Relaxed structures: BAl3As4

In BAl3As4, one B atom in 4 was replaced by Si, Zn or Ge. All runs used one cell of 32 atoms, in which the atoms and the lattice relaxed.

Si substituting for B in BAl3As4 (Amm2), 1 in 4, relaxed in PBEsol (VASP):
{"group": "Imm2", "cell": {"a": 7.804, "b": 15.661, "c": 11.004}, "sites": [["Al", "2a", 0, 0, 0.0029], ["Al", "2b", 0, 0.5, 0.999], ["Al", "4d", 0, 0.2492, 0.0032], ["Al", "8e", 0.246, 0.3729, 0.7457], ["Al", "8e", 0.2477, 0.3714, 0.2534], ["As", "4c", 0.2271, 0.5, 0.6155], ["As", "4c", 0.2463, 0, 0.6269], ["As", "4d", 0, 0.1247, 0.8767], ["As", "4d", 0, 0.1425, 0.3821], ["As", "4d", 0, 0.3742, 0.8765], ["As", "4d", 0, 0.3762, 0.3973], ["As", "8e", 0.2244, 0.2494, 0.612], ["B", "2b", 0, 0.5, 0.5037], ["B", "4d", 0, 0.2554, 0.5], ["Si", "2a", 0, 0, 0.4938]]}

Zn substituting for B in BAl3As4 (Amm2), 1 in 4, relaxed in PBEsol (VASP):
{"group": "Imm2", "cell": {"a": 7.752, "b": 15.544, "c": 11.131}, "sites": [["Al", "2a", 0, 0, 0.0023], ["Al", "2b", 0, 0.5, 0.0025], ["Al", "4d", 0, 0.2506, 0.0024], ["Al", "8e", 0.245, 0.3729, 0.2536], ["Al", "8e", 0.2481, 0.3708, 0.7455], ["As", "4c", 0.2278, 0.5, 0.6169], ["As", "4c", 0.2467, 0, 0.6298], ["As", "4d", 0, 0.1254, 0.8767], ["As", "4d", 0, 0.1419, 0.38], ["As", "4d", 0, 0.3754, 0.8753], ["As", "4d", 0, 0.3754, 0.4006], ["As", "8e", 0.2236, 0.2479, 0.6111], ["B", "2b", 0, 0.5, 0.5053], ["B", "4d", 0, 0.2529, 0.4984], ["Zn", "2a", 0, 0, 0.4894]]}

Ge substituting for B in BAl3As4 (Amm2), 1 in 4, relaxed in PBEsol (VASP):
{"group": "Imm2", "cell": {"a": 7.813, "b": 15.673, "c": 11.056}, "sites": [["Al", "2a", 0, 0, 0.0025], ["Al", "2b", 0, 0.5, 0], ["Al", "4d", 0, 0.2495, 0.003], ["Al", "8e", 0.2446, 0.3714, 0.7447], ["Al", "8e", 0.2464, 0.3713, 0.2548], ["As", "4c", 0.2279, 0.5, 0.6165], ["As", "4c", 0.2465, 0.5, 0.1312], ["As", "4d", 0, 0.125, 0.8769], ["As", "4d", 0, 0.1479, 0.3763], ["As", "4d", 0, 0.3745, 0.8766], ["As", "4d", 0, 0.3763, 0.3993], ["As", "8e", 0.2237, 0.2484, 0.6111], ["B", "2b", 0, 0.5, 0.5052], ["B", "4d", 0, 0.2553, 0.499], ["Ge", "2a", 0, 0, 0.4927]]}
